Computed properties of PdNiCuSn (I-4m2)

The starting structure is a calculated one from the Alexandria database (agm005184053).

Method
The geometry is from PBEsol (our DFT code, 420 eV cutoff) under symmetry constraints. Values from the machine-learned potential SevenNet-0 follow a separate relaxation.

Computing times, on virtual CPUs of a shared AMD EPYC server
Method | k-points | One run
PBEsol (our DFT code) | 13×13×13 | 52 s on 1 CPU
mBEEF (VASP) | 13×13×13 | not given
revTPSS (VASP) | 13×13×13 | not given
HSE06 (our DFT code) | 11×11×11 | 52 s on 8 CPUs
HSEsol (our DFT code) | 11×11×11 | 60 s on 8 CPUs
SevenNet-0 | n/a | under 1 s on 1 CPU
One run is the wall time to compute the 4-atom cell from scratch, at fixed geometry with those k-points, plus any analysis of its bands, orbitals and charges, which differs between methods.

The properties listed below are for a state with no moment on Ni. The plasma energy is the unscreened one, from the bands' slopes on the Fermi surface, which was sampled on a fine grid of its own, and not on the k-mesh. It is not the plasmon's energy, which is shifted by transitions between bands. Among metals that have been measured, Drude fits to optical data mostly come within 10% of such values for simple and noble metals. They are up to about 40% lower for transition metals and their compounds, and lower still for strongly correlated ones. The mean over directions is a root mean square. The resistivity is only the part that phonons cause in a perfect, ordered crystal, by the Boltzmann equation with harmonic phonons and no thermal expansion. In tests, half of 74 compounds measured 1.1 to 2 times r2SCAN's value, or 1.2 to 2.1 times PBEsol's, in part from their defects. A quarter measured more, carbides often several times as much, and a few about a third less than was computed. The mean over directions is the inverse of the mean conductivity, and is near a polycrystal's value.

Structure
The crystal is tetragonal, I-4m2 (No. 119), with a = 3.893 Å, c = 7.374 Å. Its sites are Ni 2a (0, 0, 0); Cu 2d (1/2, 0, 1/4); Pd 2b (0, 0, 1/2); Sn 2c (0, 1/2, 1/4).

Properties
Formation energy (eV/atom): PBEsol gives −0.276, SevenNet-0 gives −0.260
Volume per atom (Å³): PBEsol gives 13.97, SevenNet-0 gives 14.56
Resistivity from phonons at 300 K (mean over directions), in μΩ cm: PBEsol gives 6.9
Drude plasma energy (mean over directions), in eV: PBEsol gives 6.54

It has no band gap in PBEsol. It has none in HSE06 or HSEsol either.

Stability
At 0 K, PBEsol finds no imaginary vibration in a supercell of 500 atoms.